Relaxed structures: Si6CGe5

Biaxial strain was applied to Si6CGe5 in the (0001) plane. Positive strain is tensile. Indices refer to the conventional cell of the ordered crystal (P3m1). The atoms and the rest of the lattice relaxed, so that the only stress is the imposed one.

Si6CGe5 (P3m1), relaxed in PBEsol (GPAW):
{"group": "P3m1", "cell": {"a": 3.805, "c": 18.72}, "sites": [["C", "1a", 0, 0, 0.3784], ["Ge", "1a", 0, 0, 0.8753], ["Ge", "1b", "1/3", "2/3", 0.0492], ["Ge", "1b", "1/3", "2/3", 0.5274], ["Ge", "1c", "2/3", "1/3", 0.223], ["Ge", "1c", "2/3", "1/3", 0.7013], ["Si", "1a", 0, 0, 0.0033], ["Si", "1a", 0, 0, 0.4798], ["Si", "1b", "1/3", "2/3", 0.1773], ["Si", "1b", "1/3", "2/3", 0.6549], ["Si", "1c", "2/3", "1/3", 0.3508], ["Si", "1c", "2/3", "1/3", 0.8292]]}

Si6CGe5 (P3m1), -3% biaxial strain in the (0001) plane, relaxed in PBEsol (GPAW):
{"group": "P3m1", "cell": {"a": 3.691, "c": 18.975}, "sites": [["C", "1a", 0, 0, 0.378], ["Ge", "1a", 0, 0, 0.8765], ["Ge", "1b", "1/3", "2/3", 0.0509], ["Ge", "1b", "1/3", "2/3", 0.528], ["Ge", "1c", "2/3", "1/3", 0.2252], ["Ge", "1c", "2/3", "1/3", 0.7021], ["Si", "1a", 0, 0, 0.0023], ["Si", "1a", 0, 0, 0.4782], ["Si", "1b", "1/3", "2/3", 0.1768], ["Si", "1b", "1/3", "2/3", 0.6532], ["Si", "1c", "2/3", "1/3", 0.3511], ["Si", "1c", "2/3", "1/3", 0.8277]]}

Si6CGe5 (P3m1), -1.5% biaxial strain in the (0001) plane, relaxed in PBEsol (GPAW):
{"group": "P3m1", "cell": {"a": 3.748, "c": 18.842}, "sites": [["C", "1a", 0, 0, 0.3782], ["Ge", "1a", 0, 0, 0.8759], ["Ge", "1b", "1/3", "2/3", 0.05], ["Ge", "1b", "1/3", "2/3", 0.5277], ["Ge", "1c", "2/3", "1/3", 0.224], ["Ge", "1c", "2/3", "1/3", 0.7017], ["Si", "1a", 0, 0, 0.0028], ["Si", "1a", 0, 0, 0.4791], ["Si", "1b", "1/3", "2/3", 0.1771], ["Si", "1b", "1/3", "2/3", 0.6541], ["Si", "1c", "2/3", "1/3", 0.3509], ["Si", "1c", "2/3", "1/3", 0.8285]]}

Si6CGe5 (P3m1), +1.5% biaxial strain in the (0001) plane, relaxed in PBEsol (GPAW):
{"group": "P3m1", "cell": {"a": 3.863, "c": 18.604}, "sites": [["C", "1a", 0, 0, 0.3785], ["Ge", "1a", 0, 0, 0.8748], ["Ge", "1b", "1/3", "2/3", 0.0485], ["Ge", "1b", "1/3", "2/3", 0.5271], ["Ge", "1c", "2/3", "1/3", 0.222], ["Ge", "1c", "2/3", "1/3", 0.7009], ["Si", "1a", 0, 0, 0.0038], ["Si", "1a", 0, 0, 0.4805], ["Si", "1b", "1/3", "2/3", 0.1777], ["Si", "1b", "1/3", "2/3", 0.6557], ["Si", "1c", "2/3", "1/3", 0.3507], ["Si", "1c", "2/3", "1/3", 0.8299]]}

Si6CGe5 (P3m1), +3% biaxial strain in the (0001) plane, relaxed in PBEsol (GPAW):
{"group": "P3m1", "cell": {"a": 3.92, "c": 18.494}, "sites": [["C", "1a", 0, 0, 0.3786], ["Ge", "1a", 0, 0, 0.8742], ["Ge", "1b", "1/3", "2/3", 0.0479], ["Ge", "1b", "1/3", "2/3", 0.5267], ["Ge", "1c", "2/3", "1/3", 0.2212], ["Ge", "1c", "2/3", "1/3", 0.7005], ["Si", "1a", 0, 0, 0.0043], ["Si", "1a", 0, 0, 0.481], ["Si", "1b", "1/3", "2/3", 0.178], ["Si", "1b", "1/3", "2/3", 0.6563], ["Si", "1c", "2/3", "1/3", 0.3507], ["Si", "1c", "2/3", "1/3", 0.8304]]}

Si6CGe5 (P3m1), +3% biaxial strain in the (0001) plane, other dimensions held, relaxed in PBEsol (GPAW):
{"group": "P3m1", "cell": {"a": 3.92, "c": 18.712}, "sites": [["C", "1a", 0, 0, 0.3791], ["Ge", "1a", 0, 0, 0.8744], ["Ge", "1b", "1/3", "2/3", 0.0481], ["Ge", "1b", "1/3", "2/3", 0.5269], ["Ge", "1c", "2/3", "1/3", 0.2215], ["Ge", "1c", "2/3", "1/3", 0.7007], ["Si", "1a", 0, 0, 0.004], ["Si", "1a", 0, 0, 0.4807], ["Si", "1b", "1/3", "2/3", 0.1778], ["Si", "1b", "1/3", "2/3", 0.6559], ["Si", "1c", "2/3", "1/3", 0.3506], ["Si", "1c", "2/3", "1/3", 0.8301]]}
